Crystal record: Na2SiP2 (Ibam)

This crystal was derived from K2SiP2 (Ibam) by replacing K by Na.

Our DFT code relaxed the cell in r2SCAN, with our DFT code's soft PAW datasets, plane waves to 500 eV, Gaussian smearing of 0.02 eV. That geometry also served for the hybrid HSE06 (VASP). A copy was also relaxed with PBEsol (our DFT code).

Computing times, on virtual CPUs of a shared AMD EPYC server
Method | k-points | One run
r2SCAN (our DFT code) | 6×6×6 | 49 s on 1 CPU
PBEsol (our DFT code) | 6×6×6 | 25 s on 1 CPU
HLE17 (VASP) | 6×6×6 | not given
r2SCAN0 (VASP) | 3×3×3 | not given
HSE06 (VASP) | 3×3×3 | not given
One run is the wall time to compute the 10-atom cell from scratch, at fixed geometry with those k-points, plus any analysis of its bands, orbitals and charges, which differs between methods.

The formation energy's elemental references include orthorhombic P.

data_Na2SiP2
_symmetry_space_group_name_H-M 'Ibam'
_symmetry_Int_Tables_number 72
_cell_length_a 6.357
_cell_length_b 11.433
_cell_length_c 5.986
_cell_angle_alpha 90
_cell_angle_beta 90
_cell_angle_gamma 90
loop_
_atom_site_label
_atom_site_fract_x
_atom_site_fract_y
_atom_site_fract_z
Si1 0 0 0.25
P1 0.312 0.3952 0
Na1 0.3503 0.1435 0

Na has 5 P at 2.89 to 3.20 and 2 Si at 3.14 Å.

At 0 K, r2SCAN finds no imaginary vibration at the zone centre, though the machine-learned potential MACE-MPA-0 finds a vibration that is very soft or unstable.

Property | r2SCAN | HSE06 | PBEsol
Band gap (eV) | 1.16 | 1.59 | 0.79
Formation energy (eV/atom) | −0.525 | n/a | −0.410
Volume per atom (Å³) | 21.75 | n/a | 21.62
Mean static permittivity | 13.4 | n/a | n/a
Bulk modulus (GPa) | n/a | n/a | 33
Harmonic-mean electron mass (m_e) | 0.647 | n/a | 0.614

In r2SCAN the gap is indirect; the valence edge is mainly P p; the conduction edge is mainly P p, Na s and Si s. r2SCAN0 typically makes a semiconductor's gap 0.7 eV too wide. The hybrid r2SCAN0 in the program VASP disagrees on the band gap, giving 2.45 eV.